Trigonal CsOsF6 from first principles

This crystal was derived from KOsF6 (R-3) by replacing K by Cs.

We optimised the atoms and lattice with plane-wave HSE06 in our DFT code, keeping the symmetry. We then ran G0W0@HSE06 (VASP) on the result. For comparison we relaxed it with r2SCAN (our DFT code).

Computing times, on virtual CPUs of a shared AMD EPYC server
Method | k-points | One run
HSE06 (our DFT code) | 5×5×5 | 42 s on 4 CPUs
r2SCAN (our DFT code) | 5×5×5 | 64 s on 1 CPU
r2SCAN (our DFT code, second run) | 5×5×5 | 26 s on 1 CPU
r2SCAN+SOC (VASP) | 5×5×5 | not given
MS0 (VASP) | 5×5×5 | not given
r2SCANh (our DFT code) | 3×3×3 | 57 s on 1 CPU
G0W0@HSE06 (VASP) | 2×2×2 | not given
evGW0@r2SCAN (VASP) | 2×2×2 | not given
G0W0+BSE (VASP) | 4×4×4 | not given
One run is the wall time to compute the 8-atom cell from scratch, at fixed geometry with those k-points, plus any analysis of its bands, orbitals and charges, which differs between methods. Semilocal runs correct the energies, forces and stresses of r2SCANh (our DFT code) for a coarse k-mesh, and a single run's time leaves them out. The time of a method with +BSE in its name includes its semilocal bands and screening, but not the run whose gap it borrows.

The G0W0@HSE06 gap is rough, as its basis and k-mesh aren't fully converged. Spin-orbit coupling is left out of the properties listed below, though the crystal holds Os. Bulk CsOsF6 was computed with parallel spins. At its relaxed geometry under PBEsol, the lower of two antiparallel starts ends within 15 meV per magnetic atom, so the true order is left open.

Property | HSE06 | G0W0@HSE06 | r2SCAN
Band gap (eV) | 3.71 | 6.59 | 2.14
Formation energy (eV/atom) | −2.325 | n/a | −2.433
Spin moment per atom (μB) | 0.38 | n/a | 0.38
Volume per atom (Å³) | 19.69 | n/a | 17.82

The self-consistent evGW0@r2SCAN in the program VASP gives a band gap of 6.60 eV. Excitons were added by the Bethe-Salpeter equation (G0W0+BSE, in VASP), on r2SCAN bands moved rigidly to the gap of G0W0@HSE06. In tests, such excitons' binding energies lay 10 to 90% above those of published calculations. The ions are held still. In a polar crystal their screening weakens the real binding, at times severalfold if it is well under 1 eV. In a magnet the binding energy is rough, and excitons that flip a spin are left out. The equation's k-mesh and limited bands can put its refractive index 5% off, or 10% near the absorption edge. Too narrow a borrowed gap puts the excitons too low by as much, and an index too high. In G0W0+BSE, the lowest direct exciton's binding energy is 5.01 eV, the lowest bright exciton's energy is 5.97 eV and the mean refractive index at 589 nm is 1.46. The binding energy counts from the smallest direct gap, and that exciton is dark or weak.

The measured lattice constant a is 7.85 Å (quoted by Mazej et al., 2007), while HSE06 gives 8.123 Å. The measured lattice constant c is 8.12 Å (quoted by Mazej et al., 2007), while HSE06 gives 8.268 Å.

At 0 K, HSE06 finds no imaginary vibration at the zone centre, though the machine-learned potential SevenNet-0 finds almost no stiffness against one strain.

The crystal is trigonal (R-3). Its primitive cell in fractional coordinates:
a, b, c = 5.44, 5.44, 5.44 Å; α, β, γ = 96.6°, 96.6°, 96.6°
F 0.7174 0.7644 0.4191
F 0.2826 0.2356 0.5809
F 0.4191 0.7174 0.7644
F 0.5809 0.2826 0.2356
F 0.7644 0.4191 0.7174
F 0.2356 0.5809 0.2826
Cs 0 0 0
Os 0.5 0.5 0.5